Relaxed structures: K2Na2ThO4

In K2Na2ThO4, one K atom in 6 was replaced by Ca, Rb or Ba. All runs used one cell of 27 atoms, in which the atoms and the lattice relaxed.

K2Na2ThO4 (C2/m), relaxed in r2SCAN:
{"group": "C2/m", "cell": {"a": 12.638, "b": 3.724, "c": 8.879, "beta": 126.84}, "sites": [["K", "4i", 0.1811, 0, 0.7891], ["Na", "4i", 0.149, 0.5, 0.3871], ["O", "4i", 0.0625, 0.5, 0.8989], ["O", "4i", 0.2016, 0, 0.2881], ["Th", "2a", 0, 0, 0]]}

K2Na2ThO4 (C2/m), relaxed in r2SCAN+D4:
{"group": "C2/m", "cell": {"a": 12.583, "b": 3.717, "c": 8.857, "beta": 126.83}, "sites": [["K", "4i", 0.1802, 0, 0.788], ["Na", "4i", 0.1488, 0.5, 0.3873], ["O", "4i", 0.0629, 0.5, 0.8987], ["O", "4i", 0.2021, 0, 0.2887], ["Th", "2a", 0, 0, 0]]}

Ca substituting for K in K2Na2ThO4 (C2/m), 1 in 6, spin-polarized, relaxed in r2SCAN:
27
Lattice="-6.2059 -5.5302 -0.0626 -6.2059 5.5302 -0.0626 5.1785 0 -7.1422" pbc="T T T"
Th -7.204 0.019 -7.262
Th -0.998 1.824 -7.2
O -2.467 3.687 -6.654
O -2.321 -3.693 -6.575
O -2.321 0.007 -6.575
K -4.36 -1.843 -5.681
K 1.826 0.057 -5.587
K -4.38 1.786 -5.65
O -6.387 0.009 -5.177
O -0.029 -1.843 -5.128
O -0.181 1.835 -5.114
Na -1.36 -3.627 -4.386
Na -1.36 -0.06 -4.386
Na -1.284 3.687 -4.39
Na -5.915 -3.648 -2.891
Na -5.915 -0.039 -2.891
Na -5.952 3.687 -2.889
O -7.153 -1.843 -2.139
O -7.319 2.002 -2.071
O -1.113 -0.158 -2.009
K -9.042 -0.013 -1.645
K -2.836 1.856 -1.582
Ca -2.613 -1.843 -1.47
O -4.775 -3.665 -0.772
O -4.775 -0.022 -0.772
O -4.874 3.687 -0.77
Th -6.158 -1.843 -0.076

Ca substituting for K in K2Na2ThO4 (C2/m), 1 in 6, spin-polarized, relaxed in PBEsol:
27
Lattice="-6.1844 -5.5069 -0.0779 -6.1844 5.5069 -0.0779 5.1427 0 -7.1234" pbc="T T T"
Th -7.196 0.018 -7.274
Th -1.011 1.818 -7.196
O -2.469 3.671 -6.673
O -2.325 -3.677 -6.58
O -2.325 0.006 -6.58
K -4.378 -1.836 -5.689
K -4.393 1.787 -5.672
K 1.791 0.048 -5.594
O -6.363 0.003 -5.202
O -0.049 -1.836 -5.142
O -0.178 1.833 -5.124
Na -1.369 -3.619 -4.391
Na -1.369 -0.052 -4.391
Na -1.314 3.671 -4.386
Na -5.902 -3.646 -2.902
Na -5.902 -0.025 -2.902
Na -5.904 3.671 -2.907
O -7.126 -1.836 -2.143
O -7.309 2.002 -2.077
O -1.125 -0.166 -1.999
K -9.005 -0.016 -1.651
K -2.82 1.852 -1.573
Ca -2.576 -1.836 -1.454
O -4.773 -3.659 -0.779
O -4.773 -0.013 -0.779
O -4.864 3.671 -0.757
Th -6.137 -1.836 -0.095

Ca substituting for K in K2Na2ThO4 (C2/m), 1 in 6, spin-polarized, relaxed in r2SCAN+D4:
27
Lattice="-6.1767 -5.5201 -0.065 -6.1767 5.5201 -0.065 5.1511 0 -7.1199" pbc="T T T"
Th -7.172 0.02 -7.247
Th -0.995 1.821 -7.182
O -2.321 -3.688 -6.555
O -2.321 0.008 -6.555
O -2.461 3.68 -6.631
K -4.341 -1.84 -5.666
K 1.82 0.058 -5.561
K -4.356 1.782 -5.626
O -6.359 0.009 -5.162
O -0.029 -1.84 -5.11
O -0.182 1.831 -5.097
Na -1.361 -3.62 -4.369
Na -1.361 -0.06 -4.369
Na -1.286 3.68 -4.38
Na -5.881 -3.638 -2.889
Na -5.881 -0.042 -2.889
Na -5.924 3.68 -2.884
O -7.121 -1.84 -2.14
O -7.287 1.996 -2.07
O -1.11 -0.156 -2.005
K -9.003 -0.013 -1.655
K -2.826 1.853 -1.59
Ca -2.619 -1.84 -1.464
O -4.74 -3.65 -0.776
O -4.74 -0.03 -0.776
O -4.845 3.68 -0.776
Th -6.131 -1.84 -0.077

Ca substituting for K in K2Na2ThO4 (C2/m), 1 in 6, spin-polarized, relaxed in HSE06:
27
Lattice="-6.2496 -5.5244 -0.0501 -6.2496 5.5244 -0.0501 5.2295 0 -7.1595" pbc="T T T"
Th -7.243 0.019 -7.249
Th -0.993 1.823 -7.199
O -2.46 3.683 -6.66
O -2.307 -3.685 -6.582
O -2.307 0.002 -6.582
K -4.384 -1.841 -5.673
K -4.412 1.786 -5.654
K 1.838 0.055 -5.604
O -6.42 0.009 -5.174
O -0.014 -1.841 -5.144
O -0.171 1.833 -5.124
Na -1.347 -3.62 -4.395
Na -1.347 -0.063 -4.395
Na -1.262 3.683 -4.39
Na -5.965 -3.644 -2.878
Na -5.965 -0.039 -2.878
Na -5.992 3.683 -2.88
O -7.202 -1.841 -2.119
O -7.365 1.999 -2.055
O -1.115 -0.158 -2.005
K -9.097 -0.011 -1.622
K -2.848 1.853 -1.572
Ca -2.582 -1.841 -1.48
O -4.844 -3.681 -0.753
O -4.844 -0.002 -0.753
O -4.927 3.683 -0.752
Th -6.201 -1.841 -0.068

Rb substituting for K in K2Na2ThO4 (C2/m), 1 in 6, relaxed in r2SCAN:
27
Lattice="-6.3581 -5.5985 0.0185 -6.3581 5.5985 0.0185 5.3985 0 -7.1272" pbc="T T T"
Th -0.976 -1.866 -7.088
Th -0.961 1.868 -7.102
Th -0.961 5.596 -7.102
O -2.3 -3.733 -6.376
O -2.3 0.001 -6.376
O -2.294 3.732 -6.393
K -4.408 -1.866 -5.6
K 1.958 -0.007 -5.623
K -4.4 1.874 -5.605
O 0.063 1.874 -5.055
O 0.05 -1.866 -5.05
O -6.295 -0.008 -5.036
Na -1.121 -3.746 -4.359
Na -1.121 0.013 -4.359
Na -1.145 3.732 -4.356
Na -6.171 -3.723 -2.722
Na -6.171 -0.009 -2.722
Na -6.15 3.732 -2.725
O -0.978 0.021 -2.055
O -7.374 -1.866 -2.019
O -7.336 1.845 -2.037
Rb -2.994 -1.866 -1.669
K -9.271 -0.006 -1.462
K -2.913 1.873 -1.481
O -5.049 -3.739 -0.674
O -5.049 0.006 -0.674
O -5.023 3.732 -0.691

Rb substituting for K in K2Na2ThO4 (C2/m), 1 in 6, relaxed in PBEsol:
27
Lattice="-6.3251 -5.5718 0.0052 -6.3251 5.5718 0.0052 5.3556 0 -7.1096" pbc="T T T"
Th -0.985 -1.857 -7.085
Th -7.295 -0.002 -7.094
Th -0.97 1.859 -7.099
O -2.298 -3.716 -6.39
O -2.298 0.002 -6.39
O -2.293 3.715 -6.408
K -4.413 -1.857 -5.614
K 1.919 -0.006 -5.624
K -4.406 1.863 -5.619
O 0.042 -1.857 -5.057
O -6.271 -0.008 -5.057
O 0.054 1.865 -5.062
Na -1.145 -3.727 -4.358
Na -1.145 0.012 -4.358
Na -1.167 3.715 -4.356
Na -6.127 -3.705 -2.733
Na -6.127 -0.009 -2.733
Na -6.107 3.715 -2.736
O -7.344 -1.857 -2.022
O -0.981 0.02 -2.044
O -7.306 1.837 -2.039
Rb -2.962 -1.857 -1.641
K -9.208 -0.007 -1.469
K -2.883 1.865 -1.475
O -5.025 -3.719 -0.672
O -5.025 0.004 -0.672
O -5 3.715 -0.689

Rb substituting for K in K2Na2ThO4 (C2/m), 1 in 6, relaxed in r2SCAN+D4:
27
Lattice="-6.3279 -5.5886 0.0266 -6.3279 5.5886 0.0266 5.382 0 -7.1173" pbc="T T T"
Th -0.962 -1.863 -7.07
Th -0.948 1.865 -7.084
Th -0.948 5.586 -7.084
O -2.286 -3.726 -6.358
O -2.286 0 -6.358
O -2.281 3.726 -6.376
K -4.371 -1.863 -5.574
K 1.964 -0.008 -5.605
K -4.364 1.87 -5.578
O 0.061 -1.863 -5.032
O -6.253 -0.009 -5.011
O 0.074 1.871 -5.038
Na -1.113 -3.739 -4.347
Na -1.113 0.013 -4.347
Na -1.137 3.726 -4.343
Na -6.136 -3.717 -2.707
Na -6.136 -0.009 -2.707
Na -6.114 3.726 -2.711
O -0.975 0.021 -2.054
O -7.341 -1.863 -2.009
O -7.303 1.842 -2.027
Rb -2.986 -1.863 -1.676
K -9.234 -0.006 -1.453
K -2.906 1.869 -1.48
O -5.018 -3.733 -0.665
O -5.018 0.007 -0.665
O -4.992 3.726 -0.682

Rb substituting for K in K2Na2ThO4 (C2/m), 1 in 6, relaxed in HSE06:
27
Lattice="-6.3855 -5.5881 0.022 -6.3855 5.5881 0.022 5.4257 0 -7.1342" pbc="T T T"
Th -0.976 -1.863 -7.092
Th -7.346 -0.002 -7.085
Th -0.96 1.865 -7.107
O -2.291 -3.727 -6.383
O -2.291 0.001 -6.383
O -2.283 3.725 -6.4
K -4.437 -1.863 -5.601
K 1.956 -0.006 -5.629
K -4.429 1.869 -5.607
O 0.053 -1.863 -5.061
O 0.064 1.87 -5.066
O -6.322 -0.007 -5.044
Na -1.117 -3.738 -4.361
Na -1.117 0.012 -4.361
Na -1.14 3.725 -4.359
Na -6.205 -3.717 -2.719
Na -6.205 -0.009 -2.719
Na -6.183 3.725 -2.723
O -7.405 -1.863 -2.008
O -0.981 0.019 -2.047
O -7.367 1.844 -2.025
Rb -2.993 -1.863 -1.656
K -9.296 -0.008 -1.456
K -2.911 1.871 -1.478
O -5.083 -3.73 -0.67
O -5.083 0.005 -0.67
O -5.057 3.725 -0.686

Ba substituting for K in K2Na2ThO4 (C2/m), 1 in 6, relaxed in r2SCAN:
27
Lattice="-6.3528 -5.5623 -0.0639 -6.3528 5.5623 -0.0639 5.3007 0 -7.1703" pbc="T T T"
Th -7.357 0.015 -7.295
Th -1.072 -1.854 -7.215
Th -1.004 1.839 -7.231
O -2.445 3.708 -6.672
O -2.369 -3.734 -6.573
O -2.369 0.025 -6.573
K -4.514 -1.854 -5.717
K -4.499 1.812 -5.666
K 1.854 0.042 -5.602
O -0.086 -1.854 -5.159
O -6.475 -0.011 -5.222
O -0.123 1.865 -5.158
Na -1.295 -3.709 -4.434
Na -1.295 0.001 -4.434
Na -1.31 3.708 -4.416
Na -6.159 -3.713 -2.88
Na -6.159 0.005 -2.88
Na -6.044 3.708 -2.905
O -7.308 -1.854 -2.125
O -1.035 -0.069 -2.057
O -7.388 1.923 -2.121
Ba -2.872 -1.854 -1.567
K -9.245 -0.059 -1.614
K -2.892 1.913 -1.55
O -4.956 -3.679 -0.769
O -4.956 -0.029 -0.769
O -4.996 3.708 -0.743

Ba substituting for K in K2Na2ThO4 (C2/m), 1 in 6, relaxed in PBEsol:
27
Lattice="-6.3098 -5.5382 -0.0626 -6.3098 5.5382 -0.0626 5.2662 0 -7.1614" pbc="T T T"
Th -7.305 0.015 -7.285
Th -1.057 -1.846 -7.207
Th -0.996 1.831 -7.222
O -2.428 3.692 -6.687
O -2.346 -3.717 -6.578
O -2.346 0.025 -6.578
K -4.49 -1.846 -5.703
K -4.477 1.805 -5.662
K 1.833 0.041 -5.6
O -0.072 -1.846 -5.161
O -6.423 -0.011 -5.221
O -0.113 1.858 -5.159
Na -1.301 -3.691 -4.431
Na -1.301 -0.002 -4.431
Na -1.315 3.692 -4.412
Na -6.102 -3.696 -2.872
Na -6.102 0.004 -2.872
Na -5.987 3.692 -2.898
O -7.266 -1.846 -2.111
O -7.353 1.921 -2.104
O -1.043 -0.075 -2.042
Ba -2.839 -1.846 -1.557
K -9.174 -0.057 -1.606
K -2.865 1.903 -1.543
O -4.925 -3.664 -0.754
O -4.925 -0.028 -0.754
O -4.964 3.692 -0.725

Ba substituting for K in K2Na2ThO4 (C2/m), 1 in 6, relaxed in r2SCAN+D4:
27
Lattice="-6.328 -5.5529 -0.0643 -6.328 5.5529 -0.0643 5.2794 0 -7.1494" pbc="T T T"
Th -7.328 0.014 -7.274
Th -1.071 -1.851 -7.193
Th -1 1.837 -7.21
O -2.44 3.702 -6.65
O -2.368 -3.728 -6.55
O -2.368 0.026 -6.55
K -4.491 -1.851 -5.695
K 1.851 0.041 -5.582
K -4.477 1.81 -5.646
O -6.448 -0.012 -5.204
O -0.085 -1.851 -5.14
O -0.12 1.862 -5.14
Na -1.294 -3.704 -4.418
Na -1.294 0.002 -4.418
Na -1.31 3.702 -4.402
Na -6.131 -3.707 -2.874
Na -6.131 0.005 -2.874
Na -6.016 3.702 -2.899
O -7.282 -1.851 -2.123
O -1.031 -0.067 -2.056
O -7.359 1.918 -2.12
Ba -2.868 -1.851 -1.569
K -9.213 -0.057 -1.617
K -2.885 1.908 -1.552
O -4.933 -3.672 -0.77
O -4.933 -0.03 -0.77
O -4.97 3.702 -0.744
